Crystal record: InBNAs (P3m1)

InBNAs was modelled from InGaPAs (P3m1; itself made from InAs by substitution) by replacing P by N, then replacing Ga by B.

Method
The geometry is from PBE (VASP, 520 eV cutoff) under symmetry constraints. Values from the machine-learned potential MACE-MPA-0 follow a separate relaxation.

Computing times, on virtual CPUs of a shared server
Method | k-points | Work | Runs | Total CPU time
PBE (VASP) | 11×11×6 | 4 cells of 4 atoms, relaxed, some with phonons and elastic constants | 37 | 47 min
r2SCAN (VASP) | 11×11×6 | 4 cells of 4 atoms, fixed geometry | 4 | 16 min
This crystal was computed as one of a series. A total includes any relaxation, mostly from another method's geometry, and further runs for band edges, spin states, other properties or references, whose cells and meshes can differ.

Properties
Property | Method and value
Formation energy (eV/atom) | PBE gives −0.026, MACE-MPA-0 gives −0.036
Volume per atom (Å³) | PBE gives 15.31, MACE-MPA-0 gives 15.60
Bulk modulus (GPa) | PBE gives 109, MACE-MPA-0 gives 73
Shear modulus (GPa) | PBE gives 62, MACE-MPA-0 gives 26
Debye temperature from elasticity (K) | PBE gives 436, MACE-MPA-0 gives 287
Highest TO phonon at Γ (cm⁻¹) | PBE gives 887, MACE-MPA-0 gives 559

It has no band gap in PBE.

Stability
At 0 K, PBE finds no imaginary vibration at the zone centre.

Structure
The crystal is trigonal (P3m1). Its primitive cell in JSON:
{"lattice_angstrom": [[3.4752, 0.0, 0.0], [-1.7376, -3.0096, 0.0], [0.0, 0.0, -5.8563]], "species": ["N", "B", "As", "In"], "fractional": [[0.3333, 0.6667, 0.6851], [0.3333, 0.6667, 0.9465], [0.0, 0.0, 0.0835], [0.0, 0.0, 0.5338]]}

In has 3 N at 2.19 Å; B has 3 As at 2.16 and 1 N at 1.53 Å.